Relaxed structures: H4MnAs3NS6

In H4MnAs3NS6, one N atom in 4 was replaced by C, O or P. All runs used one cell of 60 atoms, in which the atoms and the lattice relaxed.

H4MnAs3NS6 (R3), spin-polarized, relaxed in r2SCAN:
{"group": "R3", "cell": {"a": 9.263, "c": 11.111}, "sites": [["As", "9b", 0.0419, 0.2252, 0.3364], ["H", "3a", 0, 0, 0.9065], ["H", "9b", 0.1214, 0.049, 0.028], ["Mn", "3a", 0, 0, 0.6178], ["N", "3a", 0, 0, 0.9987], ["S", "9b", 0.0481, 0.2509, 0.7369], ["S", "9b", 0.1442, 0.7121, 0.1162]]}

C substituting for N in H4MnAs3NS6 (R3), 1 in 4, spin-polarized, relaxed in r2SCAN:
{"group": "R3", "cell": {"a": 18.596, "c": 11.059}, "sites": [["As", "9b", 0.0731, 0.8529, 0.6632], ["As", "9b", 0.0775, 0.354, 0.6706], ["As", "9b", 0.1121, 0.091, 0.3309], ["As", "9b", 0.1418, 0.7159, 0.67], ["C", "3a", 0, 0, 0.0125], ["H", "3a", 0, 0, 0.9144], ["H", "9b", 0.0039, 0.057, 0.0449], ["H", "9b", 0.0083, 0.5102, 0.9077], ["H", "9b", 0.0224, 0.4623, 0.0256], ["H", "9b", 0.0343, 0.5583, 0.0398], ["H", "9b", 0.1915, 0.7964, 0.3533], ["Mn", "3a", 0, 0, 0.6175], ["Mn", "9b", 0.1668, 0.3354, 0.9467], ["N", "9b", 0.0006, 0.5011, 0.9994], ["S", "9b", 0.0232, 0.117, 0.4446], ["S", "9b", 0.025, 0.6214, 0.4419], ["S", "9b", 0.0521, 0.2387, 0.7828], ["S", "9b", 0.0625, 0.3541, 0.0698], ["S", "9b", 0.0716, 0.851, 0.0742], ["S", "9b", 0.128, 0.1022, 0.7288], ["S", "9b", 0.1454, 0.7106, 0.0676], ["S", "9b", 0.1918, 0.4461, 0.7907]]}

C substituting for N in H4MnAs3NS6 (R3), 1 in 4, spin-polarized, relaxed in PBEsol:
{"group": "R3", "cell": {"a": 18.297, "c": 10.464}, "sites": [["As", "9b", 0.0716, 0.8522, 0.6574], ["As", "9b", 0.075, 0.3529, 0.6617], ["As", "9b", 0.1127, 0.0935, 0.3254], ["As", "9b", 0.1436, 0.7155, 0.6612], ["C", "3a", 0, 0, 0.019], ["H", "3a", 0, 0, 0.9141], ["H", "9b", 0.0069, 0.5093, 0.902], ["H", "9b", 0.0099, 0.0611, 0.053], ["H", "9b", 0.0235, 0.4612, 0.0278], ["H", "9b", 0.0352, 0.5603, 0.0418], ["H", "9b", 0.1931, 0.7956, 0.357], ["Mn", "3a", 0, 0, 0.6197], ["Mn", "9b", 0.1677, 0.3359, 0.946], ["N", "9b", 0, 0.5006, 0.0005], ["S", "9b", 0.0216, 0.1175, 0.4494], ["S", "9b", 0.0232, 0.6207, 0.4464], ["S", "9b", 0.0504, 0.2375, 0.7851], ["S", "9b", 0.0658, 0.3589, 0.0691], ["S", "9b", 0.0741, 0.8553, 0.0729], ["S", "9b", 0.1287, 0.0999, 0.733], ["S", "9b", 0.1404, 0.708, 0.0692], ["S", "9b", 0.1908, 0.4481, 0.791]]}

O substituting for N in H4MnAs3NS6 (R3), 1 in 4, spin-polarized, relaxed in r2SCAN:
{"group": "R3", "cell": {"a": 18.254, "c": 11.181}, "sites": [["As", "9b", 0.0175, 0.402, 0.6648], ["As", "9b", 0.0244, 0.9096, 0.6593], ["As", "9b", 0.0622, 0.8235, 0.0012], ["As", "9b", 0.1855, 0.7411, 0.9978], ["H", "3a", 0, 0, 0.0765], ["H", "9b", 0.0049, 0.5015, 0.0946], ["H", "9b", 0.0595, 0.537, 0.9687], ["H", "9b", 0.0879, 0.0599, 0.9682], ["H", "9b", 0.1347, 0.3619, 0.3069], ["H", "9b", 0.1392, 0.7682, 0.3138], ["Mn", "3a", 0, 0, 0.3774], ["Mn", "9b", 0.1639, 0.3344, 0.7208], ["N", "9b", 0.1654, 0.8312, 0.3368], ["O", "3a", 0, 0, 0.9894], ["S", "9b", 0.0267, 0.8972, 0.2627], ["S", "9b", 0.0302, 0.4031, 0.2627], ["S", "9b", 0.0441, 0.807, 0.5967], ["S", "9b", 0.0642, 0.2156, 0.8844], ["S", "9b", 0.0694, 0.7214, 0.881], ["S", "9b", 0.1194, 0.026, 0.544], ["S", "9b", 0.1448, 0.4303, 0.8809], ["S", "9b", 0.1828, 0.1253, 0.9397]]}

O substituting for N in H4MnAs3NS6 (R3), 1 in 4, spin-polarized, relaxed in PBEsol:
{"group": "R3", "cell": {"a": 17.96, "c": 10.596}, "sites": [["As", "9b", 0.0689, 0.3508, 0.6609], ["As", "9b", 0.0711, 0.8498, 0.6627], ["As", "9b", 0.1149, 0.0916, 0.3358], ["As", "9b", 0.155, 0.7265, 0.6603], ["H", "3a", 0, 0, 0.9111], ["H", "9b", 0.0291, 0.9443, 0.029], ["H", "9b", 0.0303, 0.4665, 0.0274], ["H", "9b", 0.0393, 0.5669, 0.0223], ["H", "9b", 0.1679, 0.3377, 0.2329], ["H", "9b", 0.1908, 0.7966, 0.3669], ["Mn", "3a", 0, 0, 0.6274], ["Mn", "9b", 0.0027, 0.4988, 0.6172], ["N", "9b", 0.0016, 0.5019, 0.997], ["O", "3a", 0, 0, 0.0049], ["S", "9b", 0.0156, 0.6146, 0.4575], ["S", "9b", 0.0251, 0.1198, 0.4619], ["S", "9b", 0.0484, 0.2355, 0.7873], ["S", "9b", 0.0614, 0.8773, 0.0627], ["S", "9b", 0.0707, 0.3663, 0.0718], ["S", "9b", 0.131, 0.0997, 0.7412], ["S", "9b", 0.1363, 0.7085, 0.0719], ["S", "9b", 0.183, 0.4518, 0.7862]]}

P substituting for N in H4MnAs3NS6 (R3), 1 in 4, spin-polarized, relaxed in r2SCAN:
{"group": "R3", "cell": {"a": 18.67, "c": 11.15}, "sites": [["As", "9b", 0.0756, 0.8551, 0.6663], ["As", "9b", 0.0767, 0.3546, 0.6686], ["As", "9b", 0.1117, 0.0914, 0.3345], ["As", "9b", 0.1416, 0.7186, 0.6702], ["H", "3a", 0, 0, 0.886], ["H", "9b", 0.0006, 0.5027, 0.9076], ["H", "9b", 0.0217, 0.4621, 0.0267], ["H", "9b", 0.0349, 0.5587, 0.032], ["H", "9b", 0.0355, 0.9522, 0.0495], ["H", "9b", 0.1913, 0.7961, 0.36], ["Mn", "3a", 0, 0, 0.6149], ["Mn", "9b", 0.1671, 0.336, 0.9492], ["N", "9b", 0.1671, 0.8325, 0.3328], ["P", "3a", 0, 0, 0.0112], ["S", "9b", 0.022, 0.1163, 0.4465], ["S", "9b", 0.0255, 0.6187, 0.4455], ["S", "9b", 0.0506, 0.2397, 0.7812], ["S", "9b", 0.0632, 0.3547, 0.0688], ["S", "9b", 0.0677, 0.8482, 0.0765], ["S", "9b", 0.1255, 0.1021, 0.7312], ["S", "9b", 0.1445, 0.7081, 0.0679], ["S", "9b", 0.1914, 0.4495, 0.7816]]}

P substituting for N in H4MnAs3NS6 (R3), 1 in 4, spin-polarized, relaxed in PBEsol:
{"group": "R3", "cell": {"a": 18.36, "c": 10.591}, "sites": [["As", "9b", 0.0738, 0.8538, 0.6609], ["As", "9b", 0.0747, 0.3536, 0.662], ["As", "9b", 0.1122, 0.0933, 0.3291], ["As", "9b", 0.1432, 0.718, 0.6632], ["H", "3a", 0, 0, 0.8812], ["H", "9b", 0.0225, 0.461, 0.0277], ["H", "9b", 0.0356, 0.5607, 0.035], ["H", "9b", 0.0376, 0.9507, 0.0529], ["H", "9b", 0.1632, 0.8299, 0.2357], ["H", "9b", 0.1926, 0.7949, 0.3627], ["Mn", "3a", 0, 0, 0.6177], ["Mn", "9b", 0.1675, 0.337, 0.95], ["N", "9b", 0.1671, 0.8321, 0.3336], ["P", "3a", 0, 0, 0.0148], ["S", "9b", 0.0209, 0.1171, 0.4505], ["S", "9b", 0.0239, 0.6192, 0.4489], ["S", "9b", 0.0497, 0.2384, 0.7847], ["S", "9b", 0.0657, 0.3596, 0.0692], ["S", "9b", 0.0705, 0.8524, 0.0766], ["S", "9b", 0.1275, 0.1, 0.7338], ["S", "9b", 0.14, 0.7059, 0.0692], ["S", "9b", 0.1907, 0.4511, 0.784]]}
